Crystal record: SrAgZn2Sn (Imm2)

This crystal was derived from SrAuZn2Sn (Imm2) by replacing Au by Ag.

Method
The geometry is from r2SCAN (500 eV cutoff) under symmetry constraints. Values from the hybrid HSE06 follow a separate relaxation.

Computing times, on virtual CPUs of a shared AMD EPYC server
Method | k-points | One run
r2SCAN | 10×10×10 | 1.7 min on 1 CPU
r2SCAN+rVV10+SOC | 10×10×10 | 2.2 min on 2 CPUs
HSE06 | 8×8×8 | 59 s on 8 CPUs
One run is the wall time to compute the 5-atom cell from scratch, at fixed geometry with those k-points, plus any analysis of its bands, orbitals and charges, which differs between methods.

The plasma energy is the unscreened one, from the bands' slopes on the Fermi surface, which was sampled on a fine grid of its own, and not on the k-mesh. It is not the plasmon's energy, which is shifted by transitions between bands. Among metals that have been measured, Drude fits to optical data mostly come within 10% of such values for simple and noble metals. They are up to about 40% lower for transition metals and their compounds, and lower still for strongly correlated ones. The mean over directions is a root mean square. The resistivity is only the part that phonons cause in a perfect, ordered crystal, by the Boltzmann equation with harmonic phonons and no thermal expansion. In tests, half of 74 compounds measured 1.1 to 2 times r2SCAN's value, or 1.2 to 2.1 times PBEsol's, in part from their defects. A quarter measured more, carbides often several times as much, and a few about a third less than was computed. The mean over directions is the inverse of the mean conductivity, and is near a polycrystal's value. HSE06 tends to make a metal's bands too wide and its moments too large, so a GGA is often nearer to measurement.

Properties
Method | Formation energy (eV/atom) | Volume per atom (Å³) | Resistivity from phonons at 300 K (mean over directions), in μΩ cm | Drude plasma energy (mean over directions), in eV
r2SCAN | −0.294 | 22.61 | 24.7 | 5.64
HSE06 | −0.274 | 23.22 | n/a | n/a

It has no band gap in r2SCAN. It has none in HSE06 either.

Stability
At 0 K, r2SCAN finds no imaginary vibration in a supercell of 135 atoms.

Structure
The crystal is orthorhombic, Imm2 (No. 44), with a = 4.379 Å, b = 4.454 Å, c = 11.594 Å. Its sites are Zn 2a (0, 0, 0.3854), 2b (0, 1/2, 0.2550); Sr 2a (0, 0, 0.9971); Sn 2b (1/2, 0, 0.2497); Ag 2a (0, 0, 0.6085).